Crystal record: TaMoRuCo5 (Pmm2)

The starting structure is that of TaCo3 (Pm-3m), with 1/2 of the Ta replaced by Mo and 1/6 of the Co replaced by Ru in one ordered arrangement.

The geometry is from r2SCAN (VASP, 450 eV cutoff) under symmetry constraints. Single-point runs followed with r2SCAN-L (VASP). Values from PBEsol (GPAW) and the machine-learned potential SevenNet-0 follow a separate relaxation.

Computing times, on virtual CPUs of a shared Intel Xeon server
Method | k-points | One run
r2SCAN (VASP) | 10×10×5 | not given
r2SCAN (GPAW) | 10×10×5 | 8.6 min on 8 CPUs
PBEsol (GPAW) | 10×10×5 | 2.8 min on 8 CPUs
r2SCAN-L (VASP) | 10×10×5 | not given
r2SCAN+rVV10 (VASP) | 10×10×5 | not given
SevenNet-0 | n/a | under 1 s on 1 CPU
One run is the wall time to compute the 8-atom cell from scratch, at fixed geometry with those k-points, plus any analysis of its bands, orbitals and charges, which differs between methods.

The properties listed below are for a state with no moment on Co. r2SCAN-L is an orbital-free form of r2SCAN, which takes the density's Laplacian in place of the kinetic energy density. The density of states is a broadened average over interpolated bands, and can be 20% or more from the value at the Fermi level itself.

The crystal is orthorhombic (Pmm2). Its primitive cell in POSCAR format:
TaMoRuCo5
1.0
3.6162 0 0
0 3.6486 0
0 0 7.2554
Co Mo Ru Ta
5 1 1 1
Direct
0 0.5 0.744
0.5 0 0.7446
0.5 0.5 0.9932
0 0.5 0.2574
0.5 0.5 0.5068
0 0 0.505
0.5 0 0.2564
0 0 0.9928

Property | Method and value
Formation energy (eV/atom) | r2SCAN gives 0.030, PBEsol gives −0.149, SevenNet-0 gives −0.112
Volume per atom (Å³) | r2SCAN gives 11.97, PBEsol gives 11.87, SevenNet-0 gives 12.45
Bulk modulus (GPa) | SevenNet-0 gives 248
Density of states at E_F (states/eV per atom) | r2SCAN gives 0.74, PBEsol gives 0.89, r2SCAN-L gives 0.82

It has no band gap in r2SCAN, and the states at the Fermi level are mainly Co d. The hybrid HSE06 in the program VASP has no result, as it failed a test of convergence.

At 0 K, SevenNet-0 finds no imaginary vibration in a supercell of 32 atoms. In r2SCAN it is unstable against its elements.